Monoclinic Mg2HgTe3 from first principles

The starting structure is a calculated one from the Alexandria database (agm005850012).

Method
We optimised the atoms and lattice with plane-wave r2SCAN in VASP, keeping the symmetry. For comparison we relaxed it with PBEsol (Quantum ESPRESSO) and the machine-learned potential MACE-MPA-0.

Computing times, on virtual CPUs of a shared Intel Xeon server
Method | k-points | One run
r2SCAN (VASP) | 4×4×4 | not given
r2SCAN (GPAW) | 4×4×4 | 6.7 min on 8 CPUs
PBEsol (Quantum ESPRESSO) | 4×4×4 | not given
r2SCAN-L (VASP) | 4×4×4 | not given
revTPSS (VASP) | 4×4×4 | not given
HSE06 (VASP) | 2×2×2 | not given
MACE-MPA-0 | n/a | under 1 s on 1 CPU
One run is the wall time to compute the 12-atom cell from scratch, at fixed geometry with those k-points, plus any analysis of its bands, orbitals and charges, which differs between methods. Semilocal runs correct the energies, forces and stresses of HSE06 (VASP) for a coarse k-mesh, and a single run's time leaves them out.

Structure
The crystal is monoclinic (Cc). Its primitive cell in POSCAR format:
Mg2HgTe3
1.0
3.9773 -6.8863 0.0009
3.9773 6.8863 0.0009
-2.6785 0 7.5112
Mg Te Hg
4 6 2
Direct
0.917 0.0824 0.9996
0.0824 0.917 0.4996
0.7544 0.2533 0.5001
0.2533 0.7544 0.0001
0.2875 0.4588 0.1195
0.4588 0.2875 0.6195
0.1229 0.6296 0.6282
0.6296 0.1229 0.1282
0.9672 0.7996 0.1278
0.7996 0.9672 0.6278
0.5864 0.4178 0.9985
0.4178 0.5864 0.4985

Mg has 4 Te at 2.79 to 2.80 Å; Hg has 4 Te at 2.85 to 2.86 Å.

Properties
Property | r2SCAN | PBEsol | MACE-MPA-0
Formation energy (eV/atom) | −0.760 | −0.578 | −0.659
Bulk modulus (GPa) | n/a | n/a | 34

Stability
At 0 K, MACE-MPA-0 finds no imaginary vibration at the zone centre.